Relaxed structures: Lu3GaO6

In Lu3GaO6, one Ga atom in 4 (site 2 of 2) was replaced by Cd or Pb. All runs used one cell of 40 atoms, in which the atoms and the lattice relaxed.

Cd substituting for Ga (site 2 of 2) in Lu3GaO6 (R-3), 1 in 4, spin-polarized, relaxed in r2SCAN:
{"group": "R-3", "cell": {"a": 9.185, "c": 21.452}, "sites": [["Cd", "3a", 0, 0, 0], ["Ga", "3b", 0, 0, 0.5], ["Ga", "6c", 0, 0, 0.2506], ["Lu", "18f", 0.0411, 0.2682, 0.8952], ["Lu", "18f", 0.0443, 0.2667, 0.3979], ["O", "18f", 0.0246, 0.2006, 0.798], ["O", "18f", 0.0248, 0.2043, 0.299], ["O", "18f", 0.0262, 0.1819, 0.5577], ["O", "18f", 0.0291, 0.1927, 0.0675]]}

Cd substituting for Ga (site 2 of 2) in Lu3GaO6 (R-3), 1 in 4, spin-polarized, relaxed in PBEsol:
{"group": "R-3", "cell": {"a": 9.161, "c": 21.4}, "sites": [["Cd", "3a", 0, 0, 0], ["Ga", "3b", 0, 0, 0.5], ["Ga", "6c", 0, 0, 0.2506], ["Lu", "18f", 0.0411, 0.2682, 0.8952], ["Lu", "18f", 0.0441, 0.2667, 0.3978], ["O", "18f", 0.0245, 0.2017, 0.7979], ["O", "18f", 0.0248, 0.2054, 0.2989], ["O", "18f", 0.0264, 0.1822, 0.5581], ["O", "18f", 0.0292, 0.1925, 0.0678]]}

Pb substituting for Ga (site 2 of 2) in Lu3GaO6 (R-3), 1 in 4, spin-polarized, relaxed in r2SCAN:
{"group": "R-3", "cell": {"a": 9.192, "c": 21.731}, "sites": [["Ga", "3b", 0, 0, 0.5], ["Ga", "6c", 0, 0, 0.2508], ["Lu", "18f", 0.0405, 0.2707, 0.8927], ["Lu", "18f", 0.0451, 0.2662, 0.3974], ["O", "18f", 0.0236, 0.1993, 0.7974], ["O", "18f", 0.0238, 0.2048, 0.299], ["O", "18f", 0.0244, 0.1806, 0.5574], ["O", "18f", 0.0299, 0.1946, 0.0708], ["Pb", "3a", 0, 0, 0]]}

Pb substituting for Ga (site 2 of 2) in Lu3GaO6 (R-3), 1 in 4, spin-polarized, relaxed in PBEsol:
{"group": "R-3", "cell": {"a": 9.168, "c": 21.679}, "sites": [["Ga", "3b", 0, 0, 0.5], ["Ga", "6c", 0, 0, 0.2509], ["Lu", "18f", 0.0404, 0.2707, 0.8927], ["Lu", "18f", 0.045, 0.2662, 0.3973], ["O", "18f", 0.0235, 0.2004, 0.7973], ["O", "18f", 0.0239, 0.2059, 0.2989], ["O", "18f", 0.0246, 0.1809, 0.5578], ["O", "18f", 0.03, 0.1945, 0.0712], ["Pb", "3a", 0, 0, 0]]}
